Relaxed structures: CdP2

Shear strain was applied to CdP2 between [110] and [001]. The strain is the decrease of the right angle between them, in hundredths of a radian. Only the atoms relaxed in the strained cells.

CdP2 (I4122), +1.5% shear strain between [110] and [001], relaxed in r2SCAN (VASP):
{"group": "C2", "cell": {"a": 4.481, "b": 10.959, "c": 5.889, "beta": 111.5}, "sites": [["Cd", "2a", 0, 0.0003, 0], ["Cd", "2b", 0, 0.2493, 0.5], ["P", "4c", 0.0397, 0.5865, 0.3265], ["P", "4c", 0.2097, 0.9137, 0.672]]}

CdP2 (I4122), +1.5% shear strain between [110] and [001], relaxed in PBEsol (VASP):
{"group": "C2", "cell": {"a": 4.433, "b": 10.843, "c": 5.826, "beta": 111.5}, "sites": [["Cd", "2a", 0, 0.0007, 0], ["Cd", "2b", 0, 0.2492, 0.5], ["P", "4c", 0.038, 0.588, 0.3233], ["P", "4c", 0.2113, 0.912, 0.6751]]}

CdP2 (I4122), +3% shear strain between [110] and [001], relaxed in r2SCAN (VASP):
{"group": "C2", "cell": {"a": 4.481, "b": 10.959, "c": 5.858, "beta": 110.76}, "sites": [["Cd", "2a", 0, 0.0003, 0], ["Cd", "2b", 0, 0.2486, 0.5], ["P", "4c", 0.0407, 0.5867, 0.3258], ["P", "4c", 0.2082, 0.9139, 0.6711]]}

CdP2 (I4122), +3% shear strain between [110] and [001], relaxed in PBEsol (VASP):
{"group": "C2", "cell": {"a": 4.433, "b": 10.843, "c": 5.796, "beta": 110.76}, "sites": [["Cd", "2a", 0, 0.0016, 0], ["Cd", "2b", 0, 0.2484, 0.5], ["P", "4c", 0.0392, 0.588, 0.3225], ["P", "4c", 0.2096, 0.912, 0.6743]]}

CdP2 (I4122), +4.5% shear strain between [110] and [001], relaxed in r2SCAN (VASP):
{"group": "C2", "cell": {"a": 4.482, "b": 10.959, "c": 5.827, "beta": 110.01}, "sites": [["Cd", "2a", 0, 0.0007, 0], ["Cd", "2b", 0, 0.2479, 0.5], ["P", "4c", 0.042, 0.5868, 0.3251], ["P", "4c", 0.2067, 0.9139, 0.6703]]}

CdP2 (I4122), +4.5% shear strain between [110] and [001], relaxed in PBEsol (VASP):
{"group": "C2", "cell": {"a": 4.434, "b": 10.843, "c": 5.765, "beta": 110.01}, "sites": [["Cd", "2a", 0, 0.0025, 0], ["Cd", "2b", 0, 0.2476, 0.5], ["P", "4c", 0.0405, 0.588, 0.3218], ["P", "4c", 0.208, 0.912, 0.6735]]}
